Computed properties of HfVSi4 (Amm2)

HfVSi4 was built from TiVSi4 (Amm2; itself made from TiSi2 by substitution) by replacing Ti by Hf.

How was it computed?
Structure relaxed by PBE in a DFT program. Relaxed separately: the machine-learned potential SevenNet-0.

Computing times, on virtual CPUs of a shared Intel Xeon (Granite Rapids) server
Method | k-points | One run
PBE | 11×11×11 | 3.8 min on 2 CPUs
r2SCAN | 11×11×11 | 5.9 min on 1 CPU
SevenNet-0 | n/a | under 1 s on 1 CPU
One run is the wall time to compute the 6-atom cell from scratch, at fixed geometry with those k-points, plus any analysis of its bands, orbitals and charges, which differs between methods.

The density of states is a broadened average over interpolated bands, and can be 20% or more from the value at the Fermi level itself.

Where are the atoms?
data_HfVSi4
_symmetry_space_group_name_H-M 'Amm2'
_symmetry_Int_Tables_number 38
_cell_length_a 3.605
_cell_length_b 3.567
_cell_length_c 13.797
_cell_angle_alpha 90
_cell_angle_beta 90
_cell_angle_gamma 90
loop_
_atom_site_label
_atom_site_fract_x
_atom_site_fract_y
_atom_site_fract_z
Si1 0.5 0 0.5461
Si2 0 0 0.4311
Si3 0.5 0 0.2591
Si4 0 0 0.7604
Hf1 0 0 0.1068
V1 0.5 0 0.8965

What does the calculation predict?
Method | Formation energy (eV/atom) | Volume per atom (Å³) | Bulk modulus (GPa) | Density of states at E_F (states/eV per atom)
PBE | −0.394 | 14.78 | n/a | 0.60
SevenNet-0 | −0.445 | 14.76 | 138 | n/a

It has no band gap in PBE.

What is known of its stability?
At 0 K, SevenNet-0 finds it unstable, with imaginary vibration in a supercell of 48 atoms (down to 50i cm⁻¹).